Relaxed structures: SrAl2H2

Films of SrAl2H2 with (11-20) faces were cut to different thicknesses. Each has the bulk's composition, and bare surfaces. The in-plane lattice was held at the bulk's, and all atoms relaxed.

SrAl2H2 (P-3m1), relaxed in PBEsol:
{"group": "P-3m1", "cell": {"a": 4.505, "c": 4.541}, "sites": [["Al", "2d", "1/3", "2/3", 0.4638], ["H", "2d", "1/3", "2/3", 0.0829], ["Sr", "1a", 0, 0, 0]]}

The (11-20) surface of SrAl2H2 (P-3m1), 6.8 Å film, relaxed in PBEsol:
15
Lattice="4.5406 0 0 0 7.8033 0 0 0 17.5058" pbc="T T F"
Al 2.435 1.284 6.506
H 4.145 1.451 6.505
H 0.396 6.352 6.505
Al 2.105 6.519 6.506
Sr 0 3.902 6.679
Sr 0 0 8.753
H 0.392 2.627 8.753
Al 2.126 2.595 8.753
Al 2.414 5.208 8.753
H 4.149 5.176 8.753
Sr 0 3.902 10.827
Al 2.435 1.284 11
H 4.145 1.451 11.001
H 0.396 6.352 11.001
Al 2.105 6.519 11

The (11-20) surface of SrAl2H2 (P-3m1), 9.0 Å film, relaxed in PBEsol:
20
Lattice="4.5406 0 0 0 7.8033 0 0 0 19.7587" pbc="T T F"
H 4.131 1.473 6.437
H 0.409 6.33 6.437
Al 2.424 1.283 6.495
Al 2.117 6.52 6.495
Sr 0 3.902 6.692
Sr 0 0 8.727
Al 2.117 2.594 8.746
Al 2.424 5.21 8.746
H 0.379 2.606 8.792
H 4.162 5.197 8.792
Al 2.424 1.308 11.013
H 4.162 1.296 10.967
Sr 0 3.902 11.032
H 0.379 6.508 10.967
Al 2.117 6.496 11.013
Sr 0 0 13.067
H 0.409 2.428 13.322
Al 2.117 2.618 13.264
Al 2.424 5.185 13.264
H 4.131 5.375 13.322

The (11-20) surface of SrAl2H2 (P-3m1), 11.3 Å film, relaxed in PBEsol:
25
Lattice="4.5406 0 0 0 7.8033 0 0 0 22.0115" pbc="T T F"
H 4.152 1.464 6.435
H 0.389 6.34 6.435
Al 2.443 1.275 6.484
Al 2.097 6.529 6.484
Sr 0 3.902 6.68
Sr 0 0 8.746
Al 2.121 2.591 8.746
Al 2.419 5.213 8.746
H 0.388 2.612 8.775
H 4.153 5.191 8.775
Al 2.435 1.294 11.006
H 4.17 1.304 11.006
Sr 0 3.902 11.006
H 0.371 6.5 11.006
Al 2.106 6.509 11.006
H 0.388 2.612 13.237
H 4.153 5.191 13.237
Sr 0 0 13.266
Al 2.121 2.591 13.266
Al 2.419 5.213 13.266
Sr 0 3.902 15.331
Al 2.443 1.275 15.527
Al 2.097 6.529 15.527
H 4.152 1.464 15.576
H 0.389 6.34 15.576

The (11-20) surface of SrAl2H2 (P-3m1), 13.5 Å film, relaxed in PBEsol:
30
Lattice="4.5406 0 0 0 7.8033 0 0 0 24.2644" pbc="T T F"
Al 2.449 1.27 6.497
H 4.159 1.447 6.472
H 0.381 6.357 6.472
Al 2.091 6.533 6.497
Sr 0 3.902 6.671
Al 2.11 2.594 8.741
Al 2.431 5.21 8.741
Sr 0 0 8.76
H 0.379 2.622 8.773
H 4.161 5.181 8.773
Al 2.425 1.298 11.005
H 4.161 1.306 10.995
Sr 0 3.902 11.009
H 0.38 6.497 10.995
Al 2.115 6.506 11.005
Sr 0 0 13.256
H 0.38 2.595 13.269
Al 2.115 2.604 13.26
Al 2.425 5.199 13.26
H 4.161 5.208 13.269
Al 2.431 1.308 15.523
H 4.161 1.279 15.492
Sr 0 3.902 15.504
H 0.379 6.524 15.492
Al 2.11 6.495 15.523
Sr 0 0 17.593
H 0.381 2.455 17.793
Al 2.091 2.631 17.767
Al 2.449 5.172 17.767
H 4.159 5.348 17.793
